Crystal record: Cu2ZnZrS4 (Pmn21)

This crystal was derived from Cu2ZnSnS4 (Pmn21) by replacing Sn by Zr.

We optimised the atoms and lattice with plane-wave HSE06 in VASP, keeping the symmetry. For comparison we relaxed it with r2SCAN (VASP) and the machine-learned potential PET-OMat-S+D3(BJ).

Computing times, on virtual CPUs of a shared Intel Xeon server
Method | k-points | One run
HSE06 (VASP) | 2×3×3 | 12 min on 16 CPUs
r2SCAN (VASP) | 3×4×4 | 3.9 min on 8 CPUs
LAK (VASP) | 3×4×4 | 8.6 min on 4 CPUs
CAM-B3LYP (VASP) | 2×2×2 | 5.9 min on 12 CPUs
PET-OMat-S+D3(BJ) | n/a | under 1 s on 1 CPU
One run is the wall time to compute the 16-atom cell from scratch, at fixed geometry with those k-points, plus any analysis of its bands, orbitals and charges, which differs between methods. Semilocal runs correct the energies, forces and stresses of HSE06 (VASP) for a coarse k-mesh, and a single run's time leaves them out.

The formation energy's elemental references include the S8 molecule. The HSE06 k-mesh is coarse, which can put its gap about 0.05 eV off.

The crystal is orthorhombic (Pmn21). Its primitive cell in extended XYZ format, in Å:
16
Lattice="7.776 0 0 0 6.6283 0 0 0 6.314" pbc="T T T"
S 0 4.461 0.825
S 3.888 2.168 3.982
S 0 2.225 3.931
S 3.888 4.403 0.774
S 1.892 5.594 3.984
S 1.996 1.034 0.827
S 5.884 5.594 3.984
S 5.78 1.034 0.827
Cu 1.948 5.461 6.306
Cu 1.94 1.168 3.149
Cu 5.828 5.461 6.306
Cu 5.836 1.168 3.149
Zn 0 4.462 3.183
Zn 3.888 2.167 0.026
Zr 0 2.174 0.042
Zr 3.888 4.454 3.199

Property | Method and value
Band gap (eV) | HSE06 gives 2.38, r2SCAN gives 1.46
Formation energy (eV/atom) | HSE06 gives −0.937, r2SCAN gives −0.960, PET-OMat-S+D3(BJ) gives −0.837
Volume per atom (Å³) | HSE06 gives 20.34, r2SCAN gives 19.91, PET-OMat-S+D3(BJ) gives 19.45
Bulk modulus (GPa) | PET-OMat-S+D3(BJ) gives 81

In HSE06 the gap is direct. CAM-B3LYP typically makes a semiconductor's gap 2.5 eV too wide. The hybrid CAM-B3LYP in the program VASP disagrees on the band gap, giving 5.21 eV.

At 0 K, PET-OMat-S+D3(BJ) finds no imaginary vibration in a supercell of 64 atoms.